Relaxed structures: Fe2AlSi

Biaxial strain was applied to Fe2AlSi in the (100) plane. Positive strain is tensile. Indices refer to the conventional cell of the ordered crystal (P4/mmm). The atoms and the rest of the lattice relaxed, so that the only stress is the imposed one.

Fe2AlSi (P4/mmm), relaxed in LDA (our DFT code):
{"group": "P4/mmm", "cell": {"a": 2.753, "c": 5.527}, "sites": [["Al", "1c", 0.5, 0.5, 0], ["Fe", "2g", 0, 0, 0.2654], ["Si", "1d", 0.5, 0.5, 0.5]]}

Fe2AlSi (P4/mmm), relaxed in MS-B86bl (VASP):
{"group": "P4/mmm", "cell": {"a": 2.782, "c": 5.626}, "sites": [["Al", "1c", 0.5, 0.5, 0], ["Fe", "2g", 0, 0, 0.2663], ["Si", "1d", 0.5, 0.5, 0.5]]}

Fe2AlSi (P4/mmm), relaxed in SCAN (VASP):
{"group": "P4/mmm", "cell": {"a": 2.764, "c": 5.559}, "sites": [["Al", "1c", 0.5, 0.5, 0], ["Fe", "2g", 0, 0, 0.2658], ["Si", "1d", 0.5, 0.5, 0.5]]}

Fe2AlSi (P4/mmm), -1.2% biaxial strain in the (100) plane, relaxed in r2SCAN (our DFT code):
{"group": "Pmmm", "cell": {"a": 2.743, "b": 2.803, "c": 5.518}, "sites": [["Al", "1f", 0.5, 0.5, 0], ["Fe", "2q", 0, 0, 0.2648], ["Si", "1h", 0.5, 0.5, 0.5]]}

Fe2AlSi (P4/mmm), -1.2% biaxial strain in the (100) plane, relaxed in PBEsol (VASP):
{"group": "Pmmm", "cell": {"a": 2.746, "b": 2.808, "c": 5.514}, "sites": [["Al", "1f", 0.5, 0.5, 0], ["Fe", "2q", 0, 0, 0.2648], ["Si", "1h", 0.5, 0.5, 0.5]]}

Fe2AlSi (P4/mmm), -1.2% biaxial strain in the (100) plane, relaxed in LDA (our DFT code):
{"group": "Pmmm", "cell": {"a": 2.72, "b": 2.781, "c": 5.461}, "sites": [["Al", "1f", 0.5, 0.5, 0], ["Fe", "2q", 0, 0, 0.2646], ["Si", "1h", 0.5, 0.5, 0.5]]}

Fe2AlSi (P4/mmm), -1.2% biaxial strain in the (100) plane, relaxed in MS-B86bl (VASP):
{"group": "Pmmm", "cell": {"a": 2.749, "b": 2.809, "c": 5.558}, "sites": [["Al", "1f", 0.5, 0.5, 0], ["Fe", "2q", 0, 0, 0.2653], ["Si", "1h", 0.5, 0.5, 0.5]]}

Fe2AlSi (P4/mmm), -1.2% biaxial strain in the (100) plane, relaxed in SCAN (VASP):
{"group": "Pmmm", "cell": {"a": 2.73, "b": 2.782, "c": 5.495}, "sites": [["Al", "1f", 0.5, 0.5, 0], ["Fe", "2q", 0, 0, 0.2654], ["Si", "1h", 0.5, 0.5, 0.5]]}

Fe2AlSi (P4/mmm), -1.2% biaxial strain in the (100) plane, relaxed in HSE06 (our DFT code):
{"group": "Pmmm", "cell": {"a": 2.729, "b": 2.781, "c": 5.494}, "sites": [["Al", "1f", 0.5, 0.5, 0], ["Fe", "2q", 0, 0, 0.2649], ["Si", "1h", 0.5, 0.5, 0.5]]}

Fe2AlSi (P4/mmm), -2.4% biaxial strain in the (100) plane, relaxed in r2SCAN (our DFT code):
{"group": "Pmmm", "cell": {"a": 2.71, "b": 2.832, "c": 5.451}, "sites": [["Al", "1f", 0.5, 0.5, 0], ["Fe", "2q", 0, 0, 0.2641], ["Si", "1h", 0.5, 0.5, 0.5]]}

Fe2AlSi (P4/mmm), -2.4% biaxial strain in the (100) plane, relaxed in PBEsol (VASP):
{"group": "Pmmm", "cell": {"a": 2.713, "b": 2.839, "c": 5.447}, "sites": [["Al", "1f", 0.5, 0.5, 0], ["Fe", "2q", 0, 0, 0.264], ["Si", "1h", 0.5, 0.5, 0.5]]}

Fe2AlSi (P4/mmm), -2.4% biaxial strain in the (100) plane, relaxed in LDA (our DFT code):
{"group": "Pmmm", "cell": {"a": 2.687, "b": 2.811, "c": 5.395}, "sites": [["Al", "1f", 0.5, 0.5, 0], ["Fe", "2q", 0, 0, 0.2638], ["Si", "1h", 0.5, 0.5, 0.5]]}

Fe2AlSi (P4/mmm), -2.4% biaxial strain in the (100) plane, relaxed in MS-B86bl (VASP):
{"group": "Pmmm", "cell": {"a": 2.716, "b": 2.837, "c": 5.49}, "sites": [["Al", "1f", 0.5, 0.5, 0], ["Fe", "2q", 0, 0, 0.2644], ["Si", "1h", 0.5, 0.5, 0.5]]}

Fe2AlSi (P4/mmm), -2.4% biaxial strain in the (100) plane, relaxed in SCAN (VASP):
{"group": "Pmmm", "cell": {"a": 2.697, "b": 2.804, "c": 5.428}, "sites": [["Al", "1f", 0.5, 0.5, 0], ["Fe", "2q", 0, 0, 0.2648], ["Si", "1h", 0.5, 0.5, 0.5]]}

Fe2AlSi (P4/mmm), -2.4% biaxial strain in the (100) plane, relaxed in HSE06 (our DFT code):
{"group": "Pmmm", "cell": {"a": 2.696, "b": 2.802, "c": 5.428}, "sites": [["Al", "1f", 0.5, 0.5, 0], ["Fe", "2q", 0, 0, 0.2641], ["Si", "1h", 0.5, 0.5, 0.5]]}

Fe2AlSi (P4/mmm), -3.6% biaxial strain in the (100) plane, relaxed in r2SCAN (our DFT code):
{"group": "Pmmm", "cell": {"a": 2.677, "b": 2.863, "c": 5.384}, "sites": [["Al", "1f", 0.5, 0.5, 0], ["Fe", "2q", 0, 0, 0.2633], ["Si", "1h", 0.5, 0.5, 0.5]]}

Fe2AlSi (P4/mmm), -3.6% biaxial strain in the (100) plane, relaxed in PBEsol (VASP):
{"group": "Pmmm", "cell": {"a": 2.68, "b": 2.871, "c": 5.38}, "sites": [["Al", "1f", 0.5, 0.5, 0], ["Fe", "2q", 0, 0, 0.2632], ["Si", "1h", 0.5, 0.5, 0.5]]}

Fe2AlSi (P4/mmm), -3.6% biaxial strain in the (100) plane, relaxed in LDA (our DFT code):
{"group": "Pmmm", "cell": {"a": 2.654, "b": 2.843, "c": 5.328}, "sites": [["Al", "1f", 0.5, 0.5, 0], ["Fe", "2q", 0, 0, 0.263], ["Si", "1h", 0.5, 0.5, 0.5]]}

Fe2AlSi (P4/mmm), -3.6% biaxial strain in the (100) plane, relaxed in MS-B86bl (VASP):
{"group": "Pmmm", "cell": {"a": 2.682, "b": 2.868, "c": 5.423}, "sites": [["Al", "1f", 0.5, 0.5, 0], ["Fe", "2q", 0, 0, 0.264], ["Si", "1h", 0.5, 0.5, 0.5]]}

Fe2AlSi (P4/mmm), -3.6% biaxial strain in the (100) plane, relaxed in SCAN (VASP):
{"group": "Pmmm", "cell": {"a": 2.664, "b": 2.832, "c": 5.361}, "sites": [["Al", "1f", 0.5, 0.5, 0], ["Fe", "2q", 0, 0, 0.2614], ["Si", "1h", 0.5, 0.5, 0.5]]}

Fe2AlSi (P4/mmm), -3.6% biaxial strain in the (100) plane, relaxed in HSE06 (our DFT code):
{"group": "Pmmm", "cell": {"a": 2.663, "b": 2.825, "c": 5.361}, "sites": [["Al", "1f", 0.5, 0.5, 0], ["Fe", "2q", 0, 0, 0.2632], ["Si", "1h", 0.5, 0.5, 0.5]]}

Fe2AlSi (P4/mmm), -3.6% biaxial strain in the (100) plane, other dimensions held, relaxed in r2SCAN (our DFT code):
{"group": "Pmmm", "cell": {"a": 2.677, "b": 2.777, "c": 5.384}, "sites": [["Al", "1f", 0.5, 0.5, 0], ["Fe", "2q", 0, 0, 0.2628], ["Si", "1h", 0.5, 0.5, 0.5]]}

Fe2AlSi (P4/mmm), -3.6% biaxial strain in the (100) plane, other dimensions held, relaxed in PBEsol (VASP):
{"group": "Pmmm", "cell": {"a": 2.68, "b": 2.78, "c": 5.38}, "sites": [["Al", "1f", 0.5, 0.5, 0], ["Fe", "2q", 0, 0, 0.2627], ["Si", "1h", 0.5, 0.5, 0.5]]}

Fe2AlSi (P4/mmm), -3.6% biaxial strain in the (100) plane, other dimensions held, relaxed in LDA (our DFT code):
{"group": "Pmmm", "cell": {"a": 2.654, "b": 2.753, "c": 5.328}, "sites": [["Al", "1f", 0.5, 0.5, 0], ["Fe", "2q", 0, 0, 0.2625], ["Si", "1h", 0.5, 0.5, 0.5]]}

Fe2AlSi (P4/mmm), -3.6% biaxial strain in the (100) plane, other dimensions held, relaxed in MS-B86bl (VASP):
{"group": "Pmmm", "cell": {"a": 2.682, "b": 2.783, "c": 5.423}, "sites": [["Al", "1f", 0.5, 0.5, 0], ["Fe", "2q", 0, 0, 0.2633], ["Si", "1h", 0.5, 0.5, 0.5]]}

Fe2AlSi (P4/mmm), -3.6% biaxial strain in the (100) plane, other dimensions held, relaxed in SCAN (VASP):
{"group": "Pmmm", "cell": {"a": 2.664, "b": 2.763, "c": 5.361}, "sites": [["Al", "1f", 0.5, 0.5, 0], ["Fe", "2q", 0, 0, 0.2612], ["Si", "1h", 0.5, 0.5, 0.5]]}

Fe2AlSi (P4/mmm), -3.6% biaxial strain in the (100) plane, other dimensions held, relaxed in HSE06 (our DFT code):
{"group": "Pmmm", "cell": {"a": 2.663, "b": 2.763, "c": 5.361}, "sites": [["Al", "1f", 0.5, 0.5, 0], ["Fe", "2q", 0, 0, 0.263], ["Si", "1h", 0.5, 0.5, 0.5]]}
